Computed properties of Ba2Ca3As2O2 (I4/mmm)

This crystal was derived from Ba2Zn3As2O2 (I4/mmm) by replacing Zn by Ca.

We optimised the atoms and lattice with plane-wave PBEsol, keeping the symmetry. We then ran the hybrid HSEsol and r2SCAN on the result. For comparison we relaxed it with the machine-learned potential PET-OMat-S.

Computing times, on virtual CPUs of a shared Intel Xeon (Granite Rapids) server
Method | k-points | One run
PBEsol | 7×7×7 | 39 s on 1 CPU
r2SCAN | 7×7×7 | 83 s on 1 CPU
HSEsol | 4×4×4 | 2.9 min on 2 CPUs
PET-OMat-S | n/a | under 1 s on 1 CPU
One run is the wall time to compute the 9-atom cell from scratch, at fixed geometry with those k-points, plus any analysis of its bands, orbitals and charges, which differs between methods.

data_Ba2Ca3As2O2
_symmetry_space_group_name_H-M 'I4/mmm'
_symmetry_Int_Tables_number 139
_cell_length_a 4.608
_cell_length_b 4.608
_cell_length_c 20.379
_cell_angle_alpha 90
_cell_angle_beta 90
_cell_angle_gamma 90
loop_
_atom_site_label
_atom_site_fract_x
_atom_site_fract_y
_atom_site_fract_z
O1 0 0.5 0
Ca1 0 0 0
Ca2 0 0.5 0.25
As1 0 0 0.1646
Ba1 0 0 0.4198

Ba has 4 O at 2.82 Å.

Property | Method and value
Band gap (eV) | PBEsol gives 1.10, HSEsol gives 1.86, r2SCAN gives 1.50
Formation energy (eV/atom) | PBEsol gives −1.826
Volume per atom (Å³) | PBEsol gives 24.04, PET-OMat-S gives 25.36
Bulk modulus (GPa) | PBEsol gives 48, PET-OMat-S gives 43
Harmonic-mean electron mass (m_e) | PBEsol gives 0.551, r2SCAN gives 0.572
Harmonic-mean hole mass (m_e) | PBEsol gives 0.84, r2SCAN gives 0.90
Shear modulus (GPa) | PBEsol gives 29, PET-OMat-S gives 27

In PBEsol the gap is direct; the valence edge is mainly As p; the conduction edge is mainly Ca d and Ba d.

At 0 K, PBEsol finds no imaginary vibration at the zone centre, though PET-OMat-S finds it unstable, with imaginary vibration in a supercell of 36 atoms (down to 47i cm⁻¹).